Relaxed structures from a DFT study of a vacancy on Si's site in Si (Fd-3m)

They can include metastable forms, forms that only their symmetry keeps from distorting, and reference structures, such as a clean host or a free molecule. Many lattices were held, and may come from another functional.

A supercell with the defect (63 Si atoms, charge +2), relaxed in r2SCAN:
63
Lattice="0 0 10.8796 0 -10.8796 0 10.8796 0 0" pbc="T T T"
Si 8.844 -7.486 0.646
Si 3.394 -2.036 0.647
Si 6.119 -10.2 0.679
Si 3.394 -7.485 0.712
Si 0.679 -4.761 0.679
Si 6.119 -4.761 0.679
Si 8.844 -2.036 0.712
Si 4.774 -8.84 2.04
Si 2.039 -6.106 2.04
Si 10.199 -3.415 2.039
Si 7.464 -0.681 2.039
Si 10.141 -8.783 2.096
Si 7.482 -6.123 2.052
Si 4.756 -3.398 2.052
Si 2.097 -0.738 2.097
Si 3.394 -10.167 3.394
Si 8.844 -10.233 3.394
Si 0.712 -7.485 3.394
Si 6.121 -7.479 3.401
Si 3.4 -4.759 3.401
Si 8.837 -4.762 3.401
Si 0.646 -2.035 3.394
Si 6.117 -2.042 3.401
Si 2.039 -8.84 4.774
Si 7.482 -8.828 4.756
Si 4.761 -6.118 4.762
Si 10.186 -6.124 4.756
Si 2.052 -3.398 4.756
Si 7.476 -3.403 4.762
Si 4.756 -0.694 4.756
Si 10.199 -0.681 4.774
Si 0.679 -10.2 6.119
Si 6.119 -10.2 6.119
Si 3.4 -7.479 6.121
Si 8.837 -7.479 6.118
Si 0.679 -4.761 6.119
Si 6.119 -4.76 6.119
Si 3.4 -2.042 6.118
Si 8.837 -2.042 6.121
Si 4.756 -8.828 7.482
Si 10.199 -8.84 7.464
Si 2.052 -6.123 7.482
Si 7.476 -6.118 7.477
Si 4.761 -3.403 7.477
Si 10.186 -3.397 7.482
Si 2.039 -0.681 7.464
Si 7.482 -0.693 7.482
Si 3.394 -10.233 8.844
Si 8.844 -10.168 8.844
Si 0.646 -7.486 8.844
Si 6.117 -7.479 8.838
Si 3.4 -4.762 8.838
Si 8.837 -4.759 8.838
Si 0.712 -2.035 8.844
Si 6.12 -2.042 8.838
Si 2.096 -8.783 10.142
Si 10.141 -0.738 10.142
Si 7.464 -8.84 10.199
Si 4.756 -6.124 10.186
Si 10.199 -6.106 10.199
Si 2.039 -3.415 10.199
Si 7.482 -3.398 10.186
Si 4.774 -0.681 10.199

A supercell with the defect (215 Si atoms, charge +2), relaxed in r2SCAN:
215
Lattice="0 0 16.3194 0 -16.3194 0 16.3194 0 0" pbc="T T T"
Si 6.128 -15.64 0.68
Si 11.552 -15.64 0.68
Si 3.386 -12.934 0.709
Si 8.84 -12.918 0.68
Si 14.294 -12.934 0.65
Si 0.68 -10.192 0.68
Si 6.113 -10.207 0.686
Si 11.566 -10.207 0.673
Si 3.402 -7.48 0.68
Si 8.84 -7.48 0.68
Si 14.278 -7.48 0.68
Si 0.68 -4.768 0.68
Si 6.113 -4.753 0.673
Si 11.566 -4.753 0.686
Si 3.386 -2.026 0.65
Si 8.84 -2.042 0.68
Si 14.294 -2.026 0.709
Si 4.777 -14.277 2.042
Si 10.194 -14.28 2.04
Si 7.481 -11.559 2.04
Si 12.927 -11.567 2.049
Si 2.041 -11.542 2.042
Si 4.76 -8.838 2.04
Si 10.203 -8.843 2.042
Si 15.64 -8.835 2.04
Si 2.039 -6.124 2.04
Si 7.475 -6.115 2.042
Si 12.919 -6.121 2.04
Si 4.752 -3.392 2.049
Si 10.198 -3.4 2.04
Si 15.637 -3.417 2.042
Si 7.484 -0.679 2.04
Si 12.902 -0.681 2.042
Si 15.619 -14.259 2.061
Si 2.06 -0.7 2.061
Si 14.294 -15.669 3.385
Si 3.386 -15.61 3.385
Si 8.84 -15.64 3.401
Si 0.709 -12.934 3.385
Si 6.127 -12.913 3.406
Si 11.561 -12.925 3.394
Si 3.407 -10.193 3.406
Si 8.841 -10.2 3.399
Si 14.285 -10.201 3.394
Si 0.68 -7.48 3.401
Si 6.12 -7.479 3.399
Si 11.559 -7.481 3.399
Si 3.395 -4.759 3.394
Si 8.839 -4.76 3.399
Si 14.273 -4.767 3.406
Si 0.651 -2.026 3.385
Si 6.119 -2.035 3.394
Si 11.553 -2.047 3.406
Si 2.041 -14.277 4.778
Si 7.481 -14.279 4.76
Si 12.927 -14.27 4.752
Si 4.761 -11.557 4.762
Si 10.2 -11.559 4.76
Si 15.63 -11.567 4.752
Si 2.04 -8.838 4.76
Si 7.48 -8.839 4.761
Si 12.919 -8.84 4.76
Si 4.76 -6.119 4.76
Si 10.199 -6.12 4.761
Si 15.639 -6.121 4.76
Si 2.049 -3.392 4.752
Si 7.479 -3.4 4.76
Si 12.917 -3.402 4.762
Si 4.752 -0.689 4.752
Si 10.198 -0.68 4.76
Si 15.637 -0.681 4.778
Si 0.68 -15.64 6.128
Si 6.113 -15.633 6.113
Si 11.566 -15.646 6.113
Si 3.407 -12.913 6.126
Si 8.841 -12.92 6.12
Si 14.285 -12.925 6.119
Si 0.687 -10.207 6.113
Si 6.122 -10.198 6.121
Si 11.561 -10.201 6.118
Si 3.399 -7.479 6.12
Si 8.84 -7.48 6.119
Si 14.28 -7.481 6.12
Si 0.673 -4.753 6.113
Si 6.119 -4.759 6.118
Si 11.558 -4.762 6.121
Si 3.395 -2.035 6.119
Si 8.839 -2.04 6.12
Si 14.273 -2.047 6.126
Si 4.76 -14.279 7.482
Si 10.203 -14.277 7.476
Si 15.64 -14.28 7.485
Si 2.04 -11.559 7.482
Si 7.48 -11.559 7.481
Si 12.919 -11.559 7.479
Si 4.76 -8.839 7.481
Si 10.199 -8.839 7.48
Si 15.637 -8.843 7.476
Si 2.042 -6.115 7.476
Si 7.48 -6.12 7.48
Si 12.919 -6.12 7.481
Si 4.76 -3.4 7.479
Si 10.199 -3.4 7.481
Si 15.639 -3.4 7.482
Si 2.039 -0.679 7.485
Si 7.475 -0.682 7.476
Si 12.919 -0.68 7.482
Si 3.402 -15.64 8.839
Si 8.84 -15.64 8.839
Si 14.278 -15.64 8.839
Si 0.68 -12.918 8.839
Si 6.12 -12.92 8.841
Si 11.559 -12.92 8.838
Si 3.399 -10.2 8.841
Si 8.84 -10.2 8.839
Si 14.28 -10.2 8.838
Si 0.68 -7.48 8.839
Si 6.12 -7.48 8.839
Si 11.56 -7.48 8.839
Si 3.399 -4.76 8.838
Si 8.84 -4.76 8.839
Si 14.28 -4.76 8.841
Si 0.68 -2.042 8.839
Si 6.12 -2.04 8.838
Si 11.559 -2.04 8.841
Si 2.039 -14.28 10.195
Si 7.475 -14.277 10.204
Si 12.919 -14.279 10.198
Si 4.76 -11.559 10.2
Si 10.199 -11.559 10.199
Si 15.639 -11.559 10.198
Si 2.042 -8.843 10.204
Si 7.48 -8.839 10.2
Si 12.919 -8.839 10.199
Si 4.76 -6.12 10.199
Si 10.199 -6.12 10.2
Si 15.637 -6.115 10.204
Si 2.04 -3.4 10.198
Si 7.48 -3.4 10.199
Si 12.919 -3.4 10.2
Si 4.76 -0.68 10.198
Si 10.203 -0.682 10.204
Si 15.64 -0.679 10.195
Si 0.68 -15.64 11.551
Si 6.113 -15.646 11.566
Si 11.566 -15.633 11.566
Si 3.395 -12.925 11.56
Si 8.839 -12.92 11.559
Si 14.273 -12.913 11.553
Si 0.673 -10.207 11.566
Si 6.119 -10.201 11.561
Si 11.558 -10.198 11.558
Si 3.399 -7.481 11.559
Si 8.84 -7.48 11.559
Si 14.28 -7.479 11.559
Si 0.687 -4.753 11.566
Si 6.122 -4.762 11.558
Si 11.561 -4.759 11.561
Si 3.407 -2.047 11.553
Si 8.841 -2.04 11.559
Si 14.285 -2.035 11.56
Si 4.752 -14.27 12.928
Si 10.198 -14.279 12.92
Si 15.637 -14.277 12.902
Si 2.049 -11.567 12.928
Si 7.479 -11.559 12.92
Si 12.917 -11.557 12.918
Si 4.76 -8.84 12.92
Si 10.199 -8.839 12.919
Si 15.639 -8.838 12.92
Si 2.04 -6.121 12.92
Si 7.48 -6.12 12.919
Si 12.919 -6.119 12.92
Si 4.761 -3.402 12.918
Si 10.2 -3.4 12.92
Si 15.63 -3.392 12.928
Si 2.041 -0.681 12.902
Si 7.481 -0.68 12.92
Si 12.927 -0.689 12.928
Si 3.386 -15.669 14.294
Si 8.84 -15.64 14.278
Si 14.294 -15.61 14.294
Si 0.651 -12.934 14.294
Si 6.119 -12.925 14.284
Si 11.553 -12.913 14.273
Si 3.395 -10.201 14.284
Si 8.839 -10.2 14.28
Si 14.273 -10.193 14.273
Si 0.68 -7.48 14.278
Si 6.12 -7.481 14.28
Si 11.559 -7.479 14.28
Si 3.407 -4.767 14.273
Si 8.841 -4.76 14.28
Si 14.285 -4.759 14.284
Si 0.709 -2.026 14.294
Si 6.127 -2.047 14.273
Si 11.561 -2.035 14.284
Si 2.06 -14.259 15.619
Si 7.484 -14.28 15.64
Si 12.902 -14.277 15.638
Si 4.752 -11.567 15.631
Si 10.198 -11.559 15.64
Si 15.637 -11.542 15.638
Si 2.039 -8.835 15.64
Si 7.475 -8.843 15.638
Si 12.919 -8.838 15.64
Si 4.76 -6.121 15.64
Si 10.203 -6.115 15.638
Si 15.64 -6.124 15.64
Si 2.041 -3.417 15.638
Si 7.481 -3.4 15.64
Si 12.927 -3.392 15.631
Si 4.777 -0.681 15.638
Si 10.194 -0.679 15.64
Si 15.619 -0.7 15.619

A supercell with the defect (63 Si atoms, charge +2), relaxed in HSE06 with r2SCAN's correction to the forces for the k-mesh:
63
Lattice="0 0 10.8634 0 -10.8634 0 10.8634 0 0" pbc="T T T"
Si 8.809 -7.451 0.638
Si 3.4 -2.042 0.634
Si 6.111 -10.187 0.676
Si 3.384 -7.49 0.706
Si 0.682 -4.753 0.676
Si 6.107 -4.75 0.673
Si 8.848 -2.026 0.706
Si 4.766 -8.827 2.037
Si 2.038 -6.097 2.031
Si 4.749 -3.391 2.049
Si 10.185 -3.408 2.037
Si 7.455 -0.68 2.031
Si 7.458 -6.1 2.058
Si 2.088 -0.73 2.053
Si 10.032 -8.674 2.189
Si 3.384 -10.157 3.373
Si 8.809 -10.225 3.412
Si 0.72 -7.451 3.412
Si 6.106 -7.466 3.397
Si 3.398 -4.754 3.391
Si 8.824 -4.748 3.397
Si 0.652 -2.026 3.373
Si 6.112 -2.04 3.391
Si 2.047 -3.389 4.741
Si 4.746 -0.689 4.741
Si 2.038 -8.833 4.767
Si 7.458 -8.806 4.764
Si 4.75 -6.106 4.758
Si 10.164 -6.1 4.764
Si 7.464 -3.392 4.758
Si 10.191 -0.68 4.767
Si 0.682 -10.187 6.11
Si 6.108 -10.191 6.114
Si 3.398 -7.473 6.109
Si 8.824 -7.466 6.115
Si 6.113 -4.755 6.108
Si 0.685 -4.749 6.114
Si 3.403 -2.045 6.099
Si 8.831 -2.039 6.109
Si 2.043 -0.685 7.446
Si 4.749 -8.815 7.473
Si 10.185 -8.827 7.455
Si 2.047 -6.122 7.475
Si 7.464 -6.106 7.471
Si 4.756 -3.398 7.465
Si 10.173 -3.391 7.473
Si 7.48 -0.689 7.475
Si 3.4 -10.229 8.821
Si 8.848 -10.157 8.838
Si 0.652 -7.49 8.837
Si 6.112 -7.473 8.824
Si 3.403 -4.765 8.819
Si 8.831 -4.754 8.824
Si 0.723 -2.042 8.821
Si 6.123 -2.045 8.818
Si 2.088 -8.81 10.133
Si 10.168 -0.73 10.134
Si 7.455 -8.833 10.184
Si 4.746 -6.122 10.174
Si 10.191 -6.097 10.183
Si 2.043 -3.417 10.178
Si 7.48 -3.389 10.174
Si 4.775 -0.685 10.178

A supercell with the defect (63 Si atoms, charge +2), relaxed in HSE06 with r2SCAN's correction to the forces for the k-mesh:
63
Lattice="0 0 10.8634 0 -10.8634 0 10.8634 0 0" pbc="T T T"
Si 8.831 -7.473 0.642
Si 3.393 -2.035 0.642
Si 6.112 -10.185 0.678
Si 3.393 -7.473 0.714
Si 0.68 -4.754 0.678
Si 6.112 -4.754 0.678
Si 8.831 -2.035 0.714
Si 4.768 -8.825 2.038
Si 2.036 -6.093 2.038
Si 10.183 -3.41 2.038
Si 7.451 -0.678 2.038
Si 10.121 -8.763 2.101
Si 7.471 -6.113 2.05
Si 4.748 -3.39 2.05
Si 2.099 -0.741 2.101
Si 8.831 -10.222 3.391
Si 3.393 -10.149 3.391
Si 0.716 -7.473 3.391
Si 6.113 -7.468 3.396
Si 3.398 -4.752 3.396
Si 8.825 -4.756 3.396
Si 0.644 -2.035 3.391
Si 6.11 -2.04 3.396
Si 2.036 -8.825 4.77
Si 7.471 -8.813 4.75
Si 4.754 -6.107 4.756
Si 10.171 -6.113 4.75
Si 2.048 -3.39 4.75
Si 7.465 -3.396 4.756
Si 4.748 -0.69 4.75
Si 10.183 -0.678 4.77
Si 0.68 -10.185 6.11
Si 6.112 -10.185 6.11
Si 3.398 -7.468 6.111
Si 8.825 -7.468 6.108
Si 0.68 -4.754 6.11
Si 6.112 -4.754 6.11
Si 3.398 -2.04 6.108
Si 8.825 -2.04 6.111
Si 4.748 -8.813 7.473
Si 10.183 -8.825 7.453
Si 2.048 -6.113 7.473
Si 7.465 -6.107 7.467
Si 4.754 -3.396 7.467
Si 10.171 -3.39 7.473
Si 2.036 -0.678 7.453
Si 7.471 -0.69 7.473
Si 3.393 -10.222 8.829
Si 8.831 -10.149 8.829
Si 0.644 -7.473 8.829
Si 6.11 -7.468 8.823
Si 3.398 -4.756 8.823
Si 8.825 -4.752 8.823
Si 0.716 -2.035 8.829
Si 6.113 -2.04 8.823
Si 2.099 -8.763 10.123
Si 10.121 -0.741 10.123
Si 7.451 -8.825 10.185
Si 4.748 -6.113 10.173
Si 10.183 -6.093 10.185
Si 2.036 -3.41 10.185
Si 7.471 -3.39 10.173
Si 4.768 -0.678 10.185

A supercell with the defect (63 Si atoms, charge +2), relaxed in PBEsol with r2SCAN's correction to the forces for the k-mesh:
63
Lattice="0 0 10.8716 0 -10.8716 0 10.8716 0 0" pbc="T T T"
Si 6.116 -10.188 0.684
Si 8.922 -7.563 0.682
Si 3.401 -7.446 0.736
Si 0.675 -4.757 0.684
Si 6.129 -4.771 0.695
Si 3.37 -2.011 0.667
Si 8.805 -2.043 0.736
Si 10.421 -9.061 1.81
Si 4.775 -8.825 2.047
Si 7.519 -6.16 2.03
Si 10.184 -3.416 2.047
Si 2.021 -6.098 2.062
Si 4.749 -3.389 2.057
Si 7.457 -0.661 2.062
Si 2.075 -0.715 2.158
Si 8.922 -10.189 3.309
Si 0.677 -7.563 3.309
Si 3.401 -10.136 3.425
Si 6.137 -7.473 3.399
Si 3.395 -4.752 3.41
Si 8.832 -4.778 3.398
Si 0.624 -2.041 3.425
Si 6.112 -2.036 3.41
Si 7.519 -8.841 4.711
Si 10.2 -6.161 4.711
Si 2.021 -8.809 4.774
Si 4.766 -6.114 4.757
Si 2.052 -3.391 4.771
Si 7.473 -3.407 4.757
Si 4.75 -0.693 4.771
Si 10.168 -0.662 4.774
Si 0.675 -10.188 6.114
Si 6.129 -10.177 6.101
Si 3.395 -7.461 6.119
Si 8.832 -7.473 6.094
Si 0.664 -4.771 6.1
Si 6.111 -4.752 6.119
Si 3.386 -2.027 6.134
Si 8.82 -2.036 6.119
Si 4.749 -8.815 7.482
Si 10.184 -8.825 7.456
Si 2.052 -6.1 7.48
Si 7.473 -6.114 7.465
Si 4.752 -3.393 7.478
Si 10.174 -3.39 7.482
Si 2.021 -0.662 7.479
Si 7.459 -0.693 7.479
Si 8.805 -10.136 8.83
Si 6.112 -7.461 8.835
Si 0.624 -7.447 8.83
Si 8.82 -4.753 8.835
Si 3.386 -4.737 8.844
Si 6.097 -2.027 8.844
Si 3.371 -10.205 8.86
Si 0.693 -2.012 8.86
Si 7.457 -8.81 10.21
Si 2.077 -8.712 10.155
Si 4.75 -6.101 10.179
Si 10.168 -6.098 10.21
Si 2.021 -3.393 10.21
Si 7.459 -3.392 10.179
Si 4.752 -0.662 10.209
Si 10.069 -0.72 10.153

A supercell with the defect (63 Si atoms, charge +2), relaxed in PBEsol with r2SCAN's correction to the forces for the k-mesh:
63
Lattice="0 0 10.8716 0 -10.8716 0 10.8716 0 0" pbc="T T T"
Si 8.846 -7.487 0.647
Si 3.386 -2.027 0.647
Si 6.116 -10.193 0.679
Si 3.386 -7.487 0.71
Si 0.68 -4.757 0.679
Si 6.116 -4.757 0.679
Si 8.846 -2.027 0.71
Si 4.769 -8.832 2.039
Si 2.038 -6.1 2.039
Si 10.191 -3.411 2.039
Si 7.459 -0.679 2.039
Si 10.17 -8.811 2.061
Si 7.48 -6.121 2.051
Si 4.749 -3.39 2.051
Si 2.059 -0.7 2.061
Si 3.386 -10.162 3.384
Si 8.846 -10.224 3.384
Si 0.712 -7.487 3.384
Si 6.118 -7.474 3.397
Si 3.399 -4.755 3.397
Si 8.833 -4.759 3.397
Si 0.649 -2.027 3.384
Si 6.114 -2.04 3.397
Si 2.038 -8.832 4.771
Si 7.48 -8.82 4.75
Si 4.758 -6.112 4.76
Si 10.179 -6.121 4.75
Si 2.05 -3.39 4.75
Si 7.471 -3.399 4.76
Si 4.749 -0.691 4.75
Si 10.191 -0.679 4.771
Si 0.68 -10.193 6.114
Si 6.116 -10.193 6.114
Si 3.399 -7.474 6.116
Si 8.833 -7.474 6.112
Si 0.68 -4.757 6.114
Si 6.116 -4.757 6.114
Si 3.399 -2.04 6.112
Si 8.833 -2.04 6.116
Si 4.749 -8.82 7.482
Si 10.191 -8.832 7.461
Si 2.05 -6.121 7.482
Si 7.471 -6.112 7.473
Si 4.758 -3.399 7.473
Si 10.179 -3.39 7.482
Si 2.038 -0.679 7.461
Si 7.48 -0.691 7.482
Si 3.386 -10.224 8.844
Si 8.846 -10.162 8.844
Si 0.649 -7.487 8.844
Si 6.114 -7.474 8.831
Si 3.399 -4.759 8.831
Si 8.833 -4.755 8.831
Si 0.712 -2.027 8.844
Si 6.118 -2.04 8.831
Si 2.059 -8.811 10.172
Si 7.459 -8.832 10.193
Si 4.749 -6.121 10.181
Si 10.191 -6.1 10.193
Si 2.038 -3.411 10.193
Si 7.48 -3.39 10.181
Si 4.769 -0.679 10.193
Si 10.17 -0.7 10.172
